Relaxed structures: VSnPtS6

In VSnPtS6, every V atom was replaced by Nb, Ta or W. Each began in the structure of VSnPtS6, and the atoms and the lattice relaxed within its symmetry.

VSnPtS6 (P3m1), spin-polarized, unstable to distortion according to a learned potential, relaxed in rev-vdW-DF2 (VASP):
{"group": "P3m1", "cell": {"a": 3.531, "c": 16.382}, "sites": [["Pt", "1a", 0, 0, 0.9888], ["S", "1b", "1/3", "2/3", 0.0656], ["S", "1b", "1/3", "2/3", 0.4271], ["S", "1b", "1/3", "2/3", 0.7579], ["S", "1c", "2/3", "1/3", 0.2395], ["S", "1c", "2/3", "1/3", 0.5978], ["S", "1c", "2/3", "1/3", 0.9127], ["Sn", "1a", 0, 0, 0.3335], ["V", "1a", 0, 0, 0.6772]]}

NbSnPtS6 (P3m1), relaxed in r2SCAN+rVV10 (VASP):
{"group": "P3m1", "cell": {"a": 3.532, "c": 17.12}, "sites": [["Nb", "1a", 0, 0, 0.6742], ["Pt", "1a", 0, 0, 0.9957], ["S", "1b", "1/3", "2/3", 0.0682], ["S", "1b", "1/3", "2/3", 0.4182], ["S", "1b", "1/3", "2/3", 0.7595], ["S", "1c", "2/3", "1/3", 0.2418], ["S", "1c", "2/3", "1/3", 0.589], ["S", "1c", "2/3", "1/3", 0.9234], ["Sn", "1a", 0, 0, 0.33]]}

NbSnPtS6 (P3m1), relaxed in rev-vdW-DF2 (VASP):
{"group": "P3m1", "cell": {"a": 3.54, "c": 16.842}, "sites": [["Nb", "1a", 0, 0, 0.6747], ["Pt", "1a", 0, 0, 0.9953], ["S", "1b", "1/3", "2/3", 0.0695], ["S", "1b", "1/3", "2/3", 0.421], ["S", "1b", "1/3", "2/3", 0.7619], ["S", "1c", "2/3", "1/3", 0.2387], ["S", "1c", "2/3", "1/3", 0.5877], ["S", "1c", "2/3", "1/3", 0.9213], ["Sn", "1a", 0, 0, 0.3299]]}

TaSnPtS6 (P3m1), relaxed in r2SCAN+rVV10 (VASP):
{"group": "P3m1", "cell": {"a": 3.527, "c": 17.198}, "sites": [["Pt", "1a", 0, 0, 0.9963], ["S", "1b", "1/3", "2/3", 0.0686], ["S", "1b", "1/3", "2/3", 0.4177], ["S", "1b", "1/3", "2/3", 0.7582], ["S", "1c", "2/3", "1/3", 0.2419], ["S", "1c", "2/3", "1/3", 0.5895], ["S", "1c", "2/3", "1/3", 0.9242], ["Sn", "1a", 0, 0, 0.3298], ["Ta", "1a", 0, 0, 0.6739]]}

WSnPtS6 (P3m1), unstable to distortion according to a learned potential, relaxed in r2SCAN+rVV10 (VASP):
{"group": "P3m1", "cell": {"a": 3.494, "c": 17.114}, "sites": [["Pt", "1a", 0, 0, 0.9931], ["S", "1b", "1/3", "2/3", 0.0669], ["S", "1b", "1/3", "2/3", 0.4209], ["S", "1b", "1/3", "2/3", 0.7572], ["S", "1c", "2/3", "1/3", 0.243], ["S", "1c", "2/3", "1/3", 0.5924], ["S", "1c", "2/3", "1/3", 0.9196], ["Sn", "1a", 0, 0, 0.332], ["W", "1a", 0, 0, 0.6749]]}

WSnPtS6 (P3m1), held on the lattice of VSnPtS6, relaxed in r2SCAN+rVV10 (VASP):
{"group": "P3m1", "cell": {"a": 3.522, "c": 16.662}, "sites": [["Pt", "1a", 0, 0, 0.9933], ["S", "1b", "1/3", "2/3", 0.068], ["S", "1b", "1/3", "2/3", 0.4219], ["S", "1b", "1/3", "2/3", 0.7589], ["S", "1c", "2/3", "1/3", 0.2406], ["S", "1c", "2/3", "1/3", 0.5917], ["S", "1c", "2/3", "1/3", 0.919], ["Sn", "1a", 0, 0, 0.3313], ["W", "1a", 0, 0, 0.6753]]}

WSnPtS6 (P3m1), held on the lattice of VSnPtS6, relaxed in rev-vdW-DF2 (VASP):
{"group": "P3m1", "cell": {"a": 3.532, "c": 16.388}, "sites": [["Pt", "1a", 0, 0, 0.9934], ["S", "1b", "1/3", "2/3", 0.0697], ["S", "1b", "1/3", "2/3", 0.4242], ["S", "1b", "1/3", "2/3", 0.7613], ["S", "1c", "2/3", "1/3", 0.237], ["S", "1c", "2/3", "1/3", 0.5904], ["S", "1c", "2/3", "1/3", 0.9174], ["Sn", "1a", 0, 0, 0.3307], ["W", "1a", 0, 0, 0.6759]]}
